SnPt2MoS8 (Cm)

The starting structure is that of SnS2 (P6_3mc), with 1/2 of the Sn replaced by Pt and 1/4 of the Sn replaced by Mo in one ordered arrangement.

rVV10: plane-wave DFT, gave the structure

Computing times, on virtual CPUs of a shared Intel Xeon (Granite Rapids) server
Method | k-points | One run
rVV10 | 9×6×9 | 2.4 min on 6 CPUs
r2SCAN+rVV10 | 9×6×9 | 5.4 min on 4 CPUs
HSE06 | 5×3×5 | 5.2 min on 6 CPUs
One run is the wall time to compute the 12-atom cell from scratch, at fixed geometry with those k-points, plus any analysis of its bands, orbitals and charges, which differs between methods.

A machine-learned potential finds that this structure, once disturbed, distorts and gains at least 28 meV per atom. The density of states is a broadened average over interpolated bands, and can be 20% or more from the value at the Fermi level itself. The formation energy's elemental references include the S8 molecule. The geometry comes from the rVV10 functional, which tends to make lattice constants too large, by up to about 3%. A review of the runs doubts the density of states, as the average over energy may be far from the value at the Fermi level itself, and can even change the other way.

{"space_group": "Cm (No. 8)", "abc_angstrom": [23.012, 3.578, 6.268], "angles": [90, 105.19, 90], "sites": [["S", "2a", 0.1268, 0, 0.8104], ["S", "2a", 0.875, 0, 0.2211], ["S", "2a", 0.9917, 0, 0.9955], ["S", "2a", 0.7524, 0, 0.7653], ["S", "2a", 0.6221, 0, 0.2634], ["S", "2a", 0.3819, 0, 0.727], ["S", "2a", 0.5032, 0, 0.505], ["S", "2a", 0.2485, 0, 0.2243], ["Mo", "2a", 0.9377, 0, 0.5882], ["Sn", "2a", 0.187, 0, 0.5154], ["Pt", "2a", 0.6877, 0, 0.0163], ["Pt", "2a", 0.4359, 0, 0.118]]}

Formation energy (eV/atom): rVV10 gives −0.465
Volume per atom (Å³): rVV10 gives 20.75
Density of states within 0.4 eV of E_F (states/eV per atom): rVV10 gives 0.32

It has no band gap in rVV10, and the states at the Fermi level are mainly Mo d and S p. The tight-binding model GFN1-xTB has no result, as it relaxes the crystal to another structure.